Relaxed structures: ScVAlAs

Superlattices of ScVAlAs and ScTaAlAs were built with (001) interfaces. Each has n planes of V and then n of Ta, and n was varied. Indices refer to the conventional cell of the ordered crystal (Pm). Each stands free: its atoms and lattice relaxed, so the two kinds of layer share one in-plane lattice. The two pure crystals are given unstrained, in the same structure.

Sc2TaVAl2As2 (Pm), 2 + 2 superlattice, relaxed in PBEsol (GPAW):
{"group": "Pm", "cell": {"a": 5.213, "b": 3.762, "c": 13.639, "beta": 90.01}, "sites": [["Al", "1a", 0.6456, 0, 0.9674], ["Al", "1a", 0.6658, 0, 0.4846], ["Al", "1b", 0.1433, 0.5, 0.7727], ["Al", "1b", 0.1503, 0.5, 0.2706], ["As", "1a", 0.8495, 0, 0.7283], ["As", "1a", 0.8556, 0, 0.2278], ["As", "1b", 0.3506, 0.5, 0.0205], ["As", "1b", 0.3506, 0.5, 0.5262], ["Sc", "1a", 0.1233, 0, 0.9134], ["Sc", "1a", 0.1351, 0, 0.4131], ["Sc", "1a", 0.3701, 0, 0.6631], ["Sc", "1a", 0.3751, 0, 0.1588], ["Ta", "1b", 0.6272, 0.5, 0.3396], ["Ta", "1b", 0.8653, 0.5, 0.0867], ["V", "1b", 0.6229, 0.5, 0.8334], ["V", "1b", 0.8696, 0.5, 0.5938]]}
